Relaxed structures: LaC2

Biaxial strain was applied to LaC2 in the (001) plane. Positive strain is tensile. The atoms and the rest of the lattice relaxed, so that the only stress is the imposed one.

LaC2 (I4/mmm), relaxed in r2SCAN+SOC (our DFT code):
{"group": "I4/mmm", "cell": {"a": 3.954, "c": 6.574}, "sites": [["C", "4e", 0, 0, 0.4021], ["La", "2a", 0, 0, 0]]}

LaC2 (I4/mmm), relaxed in WC (SIESTA):
{"group": "I4/mmm", "cell": {"a": 3.898, "c": 6.573}, "sites": [["C", "4e", 0, 0, 0.3993], ["La", "2a", 0, 0, 0]]}

LaC2 (I4/mmm), -1.2% biaxial strain in the (001) plane, relaxed in r2SCAN (our DFT code):
{"group": "I4/mmm", "cell": {"a": 3.907, "c": 6.586}, "sites": [["C", "4e", 0, 0, 0.4022], ["La", "2a", 0, 0, 0]]}

LaC2 (I4/mmm), -1.2% biaxial strain in the (001) plane, relaxed in PBEsol (our DFT code):
{"group": "I4/mmm", "cell": {"a": 3.845, "c": 6.54}, "sites": [["C", "4e", 0, 0, 0.401], ["La", "2a", 0, 0, 0]]}

LaC2 (I4/mmm), -1.2% biaxial strain in the (001) plane, relaxed in LDA (GPAW):
{"group": "I4/mmm", "cell": {"a": 3.81, "c": 6.504}, "sites": [["C", "4e", 0, 0, 0.4011], ["La", "2a", 0, 0, 0]]}

LaC2 (I4/mmm), -1.2% biaxial strain in the (001) plane, relaxed in r2SCAN+SOC (our DFT code):
{"group": "I4/mmm", "cell": {"a": 3.906, "c": 6.586}, "sites": [["C", "4e", 0, 0, 0.4022], ["La", "2a", 0, 0, 0]]}

LaC2 (I4/mmm), -1.2% biaxial strain in the (001) plane, relaxed in WC (SIESTA):
{"group": "I4/mmm", "cell": {"a": 3.851, "c": 6.582}, "sites": [["C", "4e", 0, 0, 0.3994], ["La", "2a", 0, 0, 0]]}

LaC2 (I4/mmm), +1.2% biaxial strain in the (001) plane, relaxed in r2SCAN (our DFT code):
{"group": "I4/mmm", "cell": {"a": 4.002, "c": 6.563}, "sites": [["C", "4e", 0, 0, 0.4019], ["La", "2a", 0, 0, 0]]}

LaC2 (I4/mmm), +1.2% biaxial strain in the (001) plane, relaxed in PBEsol (our DFT code):
{"group": "I4/mmm", "cell": {"a": 3.938, "c": 6.518}, "sites": [["C", "4e", 0, 0, 0.4007], ["La", "2a", 0, 0, 0]]}

LaC2 (I4/mmm), +1.2% biaxial strain in the (001) plane, relaxed in LDA (GPAW):
{"group": "I4/mmm", "cell": {"a": 3.903, "c": 6.482}, "sites": [["C", "4e", 0, 0, 0.4008], ["La", "2a", 0, 0, 0]]}

LaC2 (I4/mmm), +1.2% biaxial strain in the (001) plane, relaxed in r2SCAN+SOC (our DFT code):
{"group": "I4/mmm", "cell": {"a": 4.001, "c": 6.562}, "sites": [["C", "4e", 0, 0, 0.4019], ["La", "2a", 0, 0, 0]]}

LaC2 (I4/mmm), +1.2% biaxial strain in the (001) plane, relaxed in WC (SIESTA):
{"group": "I4/mmm", "cell": {"a": 3.944, "c": 6.562}, "sites": [["C", "4e", 0, 0, 0.3991], ["La", "2a", 0, 0, 0]]}

LaC2 (I4/mmm), +2.4% biaxial strain in the (001) plane, relaxed in r2SCAN (our DFT code):
{"group": "I4/mmm", "cell": {"a": 4.049, "c": 6.552}, "sites": [["C", "4e", 0, 0, 0.4018], ["La", "2a", 0, 0, 0]]}

LaC2 (I4/mmm), +2.4% biaxial strain in the (001) plane, relaxed in PBEsol (our DFT code):
{"group": "I4/mmm", "cell": {"a": 3.985, "c": 6.508}, "sites": [["C", "4e", 0, 0, 0.4006], ["La", "2a", 0, 0, 0]]}

LaC2 (I4/mmm), +2.4% biaxial strain in the (001) plane, relaxed in LDA (GPAW):
{"group": "I4/mmm", "cell": {"a": 3.949, "c": 6.473}, "sites": [["C", "4e", 0, 0, 0.4007], ["La", "2a", 0, 0, 0]]}

LaC2 (I4/mmm), +2.4% biaxial strain in the (001) plane, relaxed in r2SCAN+SOC (our DFT code):
{"group": "I4/mmm", "cell": {"a": 4.049, "c": 6.551}, "sites": [["C", "4e", 0, 0, 0.4018], ["La", "2a", 0, 0, 0]]}

LaC2 (I4/mmm), +2.4% biaxial strain in the (001) plane, relaxed in WC (SIESTA):
{"group": "I4/mmm", "cell": {"a": 3.991, "c": 6.55}, "sites": [["C", "4e", 0, 0, 0.3989], ["La", "2a", 0, 0, 0]]}

LaC2 (I4/mmm), +2.4% biaxial strain in the (001) plane, other dimensions held, relaxed in r2SCAN (our DFT code):
{"group": "I4/mmm", "cell": {"a": 4.049, "c": 6.574}, "sites": [["C", "4e", 0, 0, 0.4021], ["La", "2a", 0, 0, 0]]}

LaC2 (I4/mmm), +2.4% biaxial strain in the (001) plane, other dimensions held, relaxed in PBEsol (our DFT code):
{"group": "I4/mmm", "cell": {"a": 3.985, "c": 6.528}, "sites": [["C", "4e", 0, 0, 0.4009], ["La", "2a", 0, 0, 0]]}

LaC2 (I4/mmm), +2.4% biaxial strain in the (001) plane, other dimensions held, relaxed in LDA (GPAW):
{"group": "I4/mmm", "cell": {"a": 3.949, "c": 6.493}, "sites": [["C", "4e", 0, 0, 0.401], ["La", "2a", 0, 0, 0]]}

LaC2 (I4/mmm), +2.4% biaxial strain in the (001) plane, other dimensions held, relaxed in r2SCAN+SOC (our DFT code):
{"group": "I4/mmm", "cell": {"a": 4.049, "c": 6.574}, "sites": [["C", "4e", 0, 0, 0.4021], ["La", "2a", 0, 0, 0]]}

LaC2 (I4/mmm), +2.4% biaxial strain in the (001) plane, other dimensions held, relaxed in WC (SIESTA):
{"group": "I4/mmm", "cell": {"a": 3.991, "c": 6.573}, "sites": [["C", "4e", 0, 0, 0.3992], ["La", "2a", 0, 0, 0]]}
